Crystal record: TmNiSi (P213)

The starting structure is that of EuPdSi (P213), with Eu replaced by Tm, and Pd replaced by Ni.

VASP relaxed the atoms and the lattice in PBE, with PBE PAW potentials (Si, Ni_pv, Tm_3), a 520 eV cutoff, Gaussian smearing of 0.1 eV and 5×5×5 k-points along the computed cell's own vectors. The spins are collinear and spin–orbit coupling is left out, so no moment has an orbital part. An atom's moment is the part within a sphere round it, so the atoms' moments needn't add up to the cell's.

Computing times, on virtual CPUs of a shared server
Method | k-points | Work | Runs | Total CPU time
PBE (VASP) | 5×5×5 | 1 cell of 12 atoms, relaxed | 7 | 5 h
A total includes any relaxation, mostly from another method's geometry, and further runs for band edges, spin states, other properties or references, whose cells and meshes can differ.

The 4f electrons of Tm are frozen in the core, as in Tm³⁺, so no computed moment includes theirs. By Hund's rules the free ion has 7 μB, from spin and orbit together, and a crystal's field can lower that. The PBE formation energy is against the pure elements, each relaxed by the same method, and has no fitted corrections. In a test on known compounds, such values lay typically 0.05 eV per atom from measured enthalpies, and over 0.18 in one case of ten. It doesn't show whether the crystal is stable against other compounds.

The crystal is cubic (P213). Its 12-atom cell in POSCAR format:
TmNiSi
1.0
5.9686 0 0
0 5.9686 0
0 0 5.9686
Si Ni Tm
4 4 4
Direct
0.1736 0.6736 0.8264
0.6736 0.8264 0.1736
0.8264 0.1736 0.6736
0.3264 0.3264 0.3264
0.5711 0.0711 0.4289
0.0711 0.4289 0.5711
0.4289 0.5711 0.0711
0.9289 0.9289 0.9289
0.877 0.377 0.123
0.377 0.123 0.877
0.123 0.877 0.377
0.623 0.623 0.623

Spin moments in μB, without the 4f electrons of Tm, in the same order of atoms:
PBE: 0.00 0.00 0.00 0.00 0.00 0.00 0.00 0.00 0.00 0.00 0.00 0.00

Net spin moment of the 12-atom cell, without the 4f electrons of Tm: PBE gives 0.00 μB
Formation energy: PBE gives −0.746 eV/atom
Volume: PBE gives 17.72 Å³ per atom

In PBE the state given has no atom with a moment of 0.1 μB or more, and no gap or one of under 0.1 eV. Its spins started with sizes of 1.5 μB on Ni. The crystal was first relaxed from a start with parallel spins, and two other patterns of signs were then tried at that geometry. Both ended with much the same moments as the first. An order that wasn't tried may lie lower. The relaxation kept the symmetry of the atoms and their starting spins. Any distortions of under 0.02 Å were then averaged out.